Relaxed structures: Ti5Nb2C3N4

Hydrostatic pressure was applied to Ti5Nb2C3N4. The atoms and the lattice relaxed at each pressure.

Ti5Nb2C3N4 (R3m), relaxed in r2SCAN (VASP):
{"group": "R3m", "cell": {"a": 3.06, "c": 52.944}, "sites": [["C", "3a", 0, 0, 0.0691], ["C", "3a", 0, 0, 0.643], ["C", "3a", 0, 0, 0.7833], ["N", "3a", 0, 0, 0.2185], ["N", "3a", 0, 0, 0.3564], ["N", "3a", 0, 0, 0.5005], ["N", "3a", 0, 0, 0.9294], ["Nb", "3a", 0, 0, 0.1407], ["Nb", "3a", 0, 0, 0.8596], ["Ti", "3a", 0, 0, 0.2869], ["Ti", "3a", 0, 0, 0.4268], ["Ti", "3a", 0, 0, 0.573], ["Ti", "3a", 0, 0, 0.7135], ["Ti", "3a", 0, 0, 0.9993]]}

Ti5Nb2C3N4 (R3m), at 4 GPa, relaxed in PBE (VASP):
{"group": "R3m", "cell": {"a": 3.045, "c": 52.545}, "sites": [["C", "3a", 0, 0, 0.2161], ["C", "3a", 0, 0, 0.357], ["C", "3a", 0, 0, 0.9305], ["N", "3a", 0, 0, 0.0708], ["N", "3a", 0, 0, 0.4994], ["N", "3a", 0, 0, 0.6435], ["N", "3a", 0, 0, 0.7824], ["Nb", "3a", 0, 0, 0.1408], ["Nb", "3a", 0, 0, 0.8588], ["Ti", "3a", 0, 0, 0.0007], ["Ti", "3a", 0, 0, 0.2864], ["Ti", "3a", 0, 0, 0.4272], ["Ti", "3a", 0, 0, 0.5729], ["Ti", "3a", 0, 0, 0.7134]]}

Ti5Nb2C3N4 (R3m), at 8 GPa, relaxed in PBE (VASP):
{"group": "R3m", "cell": {"a": 3.032, "c": 52.313}, "sites": [["C", "3a", 0, 0, 0.0695], ["C", "3a", 0, 0, 0.643], ["C", "3a", 0, 0, 0.7838], ["N", "3a", 0, 0, 0.2177], ["N", "3a", 0, 0, 0.3565], ["N", "3a", 0, 0, 0.5006], ["N", "3a", 0, 0, 0.9292], ["Nb", "3a", 0, 0, 0.1412], ["Nb", "3a", 0, 0, 0.8592], ["Ti", "3a", 0, 0, 0.2866], ["Ti", "3a", 0, 0, 0.427], ["Ti", "3a", 0, 0, 0.5729], ["Ti", "3a", 0, 0, 0.7135], ["Ti", "3a", 0, 0, 0.9993]]}

Ti5Nb2C3N4 (R3m), at 16 GPa, relaxed in PBE (VASP):
{"group": "R3m", "cell": {"a": 3.006, "c": 51.886}, "sites": [["C", "3a", 0, 0, 0.2164], ["C", "3a", 0, 0, 0.357], ["C", "3a", 0, 0, 0.9306], ["N", "3a", 0, 0, 0.0707], ["N", "3a", 0, 0, 0.4995], ["N", "3a", 0, 0, 0.6436], ["N", "3a", 0, 0, 0.7822], ["Nb", "3a", 0, 0, 0.1408], ["Nb", "3a", 0, 0, 0.8588], ["Ti", "3a", 0, 0, 0.0006], ["Ti", "3a", 0, 0, 0.2865], ["Ti", "3a", 0, 0, 0.427], ["Ti", "3a", 0, 0, 0.5731], ["Ti", "3a", 0, 0, 0.7134]]}

Ti5Nb2C3N4 (R3m), at 16 GPa, relaxed in r2SCAN (VASP):
{"group": "R3m", "cell": {"a": 3.009, "c": 52.086}, "sites": [["C", "3a", 0, 0, 0.217], ["C", "3a", 0, 0, 0.3569], ["C", "3a", 0, 0, 0.931], ["N", "3a", 0, 0, 0.0704], ["N", "3a", 0, 0, 0.4995], ["N", "3a", 0, 0, 0.6437], ["N", "3a", 0, 0, 0.7813], ["Nb", "3a", 0, 0, 0.1404], ["Nb", "3a", 0, 0, 0.8593], ["Ti", "3a", 0, 0, 0.0007], ["Ti", "3a", 0, 0, 0.2867], ["Ti", "3a", 0, 0, 0.4267], ["Ti", "3a", 0, 0, 0.5735], ["Ti", "3a", 0, 0, 0.7131]]}
